Relaxed structures: BaCaSbBr

One point defect at a time was put into BaCaSbBr: Ca vacancy; Br vacancy; Sb interstitial. The perfect cell has 32 atoms. Its lattice was held, and the atoms relaxed.

A neutral Ca vacancy in BaCaSbBr (R-3m), 32-atom cell, spin-polarized, relaxed in r2SCAN:
{"group": "R3m", "cell": {"a": 10.491, "c": 39.022}, "sites": [["Ba", "3a", 0, 0, 0.1059], ["Ba", "3a", 0, 0, 0.8885], ["Ba", "9b", 0.002, 0.501, 0.1073], ["Ba", "9b", 0.0037, 0.5018, 0.8942], ["Br", "3a", 0, 0, 0.1961], ["Br", "3a", 0, 0, 0.8032], ["Br", "9b", 0.0026, 0.5013, 0.805], ["Br", "9b", 0.0047, 0.5024, 0.1953], ["Ca", "3a", 0, 0, 0.6976], ["Ca", "9b", 0.0042, 0.5021, 0.3048], ["Ca", "9b", 0.171, 0.342, 0.0282], ["Sb", "3a", 0, 0, 0.3892], ["Sb", "3a", 0, 0, 0.6145], ["Sb", "9b", 0.0146, 0.5073, 0.6131], ["Sb", "9b", 0.1674, 0.3348, 0.7193]]}

A neutral Ca vacancy in BaCaSbBr (R-3m), 32-atom cell, spin-polarized, relaxed in PBEsol:
{"group": "R3m", "cell": {"a": 10.382, "c": 38.099}, "sites": [["Ba", "3a", 0, 0, 0.1065], ["Ba", "3a", 0, 0, 0.8889], ["Ba", "9b", 0.0007, 0.5003, 0.1078], ["Ba", "9b", 0.0045, 0.5023, 0.8938], ["Br", "3a", 0, 0, 0.1953], ["Br", "3a", 0, 0, 0.8029], ["Br", "9b", 0.001, 0.5005, 0.8046], ["Br", "9b", 0.0039, 0.502, 0.1958], ["Ca", "3a", 0, 0, 0.6977], ["Ca", "9b", 0.0035, 0.5018, 0.3042], ["Ca", "9b", 0.1705, 0.341, 0.0286], ["Sb", "3a", 0, 0, 0.3902], ["Sb", "3a", 0, 0, 0.6135], ["Sb", "9b", 0.0117, 0.5059, 0.6124], ["Sb", "9b", 0.1674, 0.3349, 0.7201]]}

A neutral Br vacancy in BaCaSbBr (R-3m), 32-atom cell, relaxed in r2SCAN:
{"group": "R3m", "cell": {"a": 10.491, "c": 39.022}, "sites": [["Ba", "3a", 0, 0, 0.1002], ["Ba", "3a", 0, 0, 0.8928], ["Ba", "9b", 0.0021, 0.5011, 0.1075], ["Ba", "9b", 0.1713, 0.3426, 0.2283], ["Br", "3a", 0, 0, 0.8042], ["Br", "9b", 0.0013, 0.5007, 0.1948], ["Br", "9b", 0.0234, 0.5117, 0.8085], ["Ca", "3a", 0, 0, 0.3035], ["Ca", "3a", 0, 0, 0.6961], ["Ca", "9b", 0.1677, 0.3354, 0.0284], ["Ca", "9b", 0.1681, 0.3361, 0.637], ["Sb", "3a", 0, 0, 0.3873], ["Sb", "3a", 0, 0, 0.614], ["Sb", "9b", 0.0008, 0.5004, 0.3855], ["Sb", "9b", 0.1679, 0.3359, 0.9456]]}

A neutral Br vacancy in BaCaSbBr (R-3m), 32-atom cell, relaxed in PBEsol:
{"group": "R3m", "cell": {"a": 10.382, "c": 38.099}, "sites": [["Ba", "3a", 0, 0, 0.1009], ["Ba", "3a", 0, 0, 0.8925], ["Ba", "9b", 0.0019, 0.501, 0.1078], ["Ba", "9b", 0.1713, 0.3427, 0.2279], ["Br", "3a", 0, 0, 0.8041], ["Br", "9b", 0.0009, 0.5004, 0.1952], ["Br", "9b", 0.0202, 0.5101, 0.8079], ["Ca", "3a", 0, 0, 0.3035], ["Ca", "3a", 0, 0, 0.6965], ["Ca", "9b", 0.1675, 0.335, 0.0288], ["Ca", "9b", 0.1683, 0.3367, 0.6366], ["Sb", "3a", 0, 0, 0.388], ["Sb", "3a", 0, 0, 0.6132], ["Sb", "9b", 0.0009, 0.5005, 0.3863], ["Sb", "9b", 0.1683, 0.3366, 0.9447]]}

A neutral Sb interstitial in BaCaSbBr (R-3m), 32-atom cell, relaxed in r2SCAN:
33
Lattice="5.2454 9.0852 0 -5.2454 9.0852 0 0 6.0568 13.0074" pbc="T T T"
Sb -2.365 4.401 0.301
Ca 0.011 6.25 1.115
Ca 2.467 10.504 1.115
Ca -2.718 10.662 1.055
Ca 0.087 15.099 1.221
Sb -0.191 3.146 1.929
Sb 2.678 7.546 2.081
Sb -2.65 7.776 2.167
Sb -0.185 12.046 2.167
Ba -0.091 9.145 4.248
Ba -2.626 13.683 4.204
Ba 2.579 13.66 4.17
Ba -0.043 18.156 4.204
Br -0.013 6.072 5.352
Br 2.609 10.614 5.352
Br -0.008 15.154 5.374
Br -2.726 10.667 5.452
Br 2.698 13.591 7.537
Br -2.58 13.623 7.628
Br 0.032 18.147 7.628
Br 0.034 9.073 7.682
Ba 0.053 6.006 8.82
Ba -2.593 10.589 8.841
Ba 2.699 10.59 8.82
Ba 0.079 15.104 8.818
Sb 0.176 12.17 10.848
Sb 2.668 16.487 10.848
Sb -2.558 16.626 10.933
Sb 0.128 21.132 10.992
Ca 0.016 9.083 11.658
Ca -2.504 13.556 11.909
Ca 2.763 13.554 11.873
Ca 0.128 18.115 11.909

A neutral Sb interstitial in BaCaSbBr (R-3m), 32-atom cell, relaxed in PBEsol:
33
Lattice="5.1909 8.991 0 -5.1909 8.991 0 0 5.994 12.6995" pbc="T T T"
Sb -2.427 4.406 0.176
Ca -0.002 6.174 1.104
Ca 2.445 10.412 1.104
Ca -2.703 10.559 1.052
Ca 0.067 14.953 1.239
Sb -0.206 3.123 1.882
Sb 2.633 7.478 2.077
Sb -2.619 7.686 2.141
Sb -0.174 11.922 2.141
Ba -2.612 13.524 4.118
Ba 2.552 13.519 4.068
Ba -0.035 17.988 4.118
Ba -0.082 9.045 4.165
Br -0.017 6.006 5.222
Br 2.582 10.509 5.222
Br -0.017 15.002 5.217
Br -2.68 10.545 5.338
Br 2.677 13.447 7.358
Br 0.05 8.969 7.53
Br -2.546 13.47 7.464
Br 0.045 17.959 7.464
Ba 0.058 5.937 8.596
Ba -2.548 10.469 8.641
Ba 2.68 10.479 8.596
Ba 0.089 14.94 8.581
Sb 0.183 12.042 10.57
Sb 2.646 16.309 10.57
Sb -2.533 16.454 10.634
Sb 0.159 20.894 10.74
Ca 0.023 8.985 11.364
Ca -2.461 13.448 11.612
Ca 2.742 13.409 11.602
Ca 0.106 17.895 11.612
